Monoclinic NbSn3S7Se from first principles

This crystal was derived from NbW3S7Se (Pm; itself made from WS2 by substitution) by replacing W by Sn.

How was it computed?
PBE+D3(BJ): plane-wave DFT (VASP), gave the structure

Computing times, on virtual CPUs of a shared server
Method | k-points | One run
PBE+D3(BJ) (VASP) | 6×9×3 | 3.1 min on 4 CPUs
One run is the wall time to compute the 12-atom cell from scratch, at fixed geometry with those k-points, plus any analysis of its bands, orbitals and charges, which differs between methods.

An atom moved by 1.1 Å as the cell relaxed, so its bonds may not be those that it was built with. The density of states is a broadened average over interpolated bands, and can be 20% or more from the value at the Fermi level itself. The formation energy's elemental references include the S8 molecule.

Where are the atoms?
data_NbSn3S7Se
_symmetry_space_group_name_H-M 'Pm'
_symmetry_Int_Tables_number 6
_cell_length_a 6.377
_cell_length_b 3.58
_cell_length_c 11.962
_cell_angle_alpha 90
_cell_angle_beta 96.52
_cell_angle_gamma 90
loop_
_atom_site_label
_atom_site_fract_x
_atom_site_fract_y
_atom_site_fract_z
S1 0.8745 0.5 0.8603
S2 0.3361 0.5 0.1197
S3 0.7434 0.5 0.6044
S4 0.5566 0 0.3696
S5 0.4713 0 0.8958
S6 0.8419 0 0.1202
S7 0.3066 0 0.6361
Se1 0.0607 0.5 0.387
Nb1 0.6795 0 0.7287
Sn1 0.233 0.5 0.7866
Sn2 0.6976 0.5 0.245
Sn3 0.1988 0 0.2466

What does the calculation predict?
Property | PBE+D3(BJ)
Formation energy (eV/atom) | −0.539
Volume per atom (Å³) | 22.61
Density of states within 0.4 eV of E_F (states/eV per atom) | 0.21

It has no band gap in PBE+D3(BJ), and the states at the Fermi level are mainly Nb d and S p.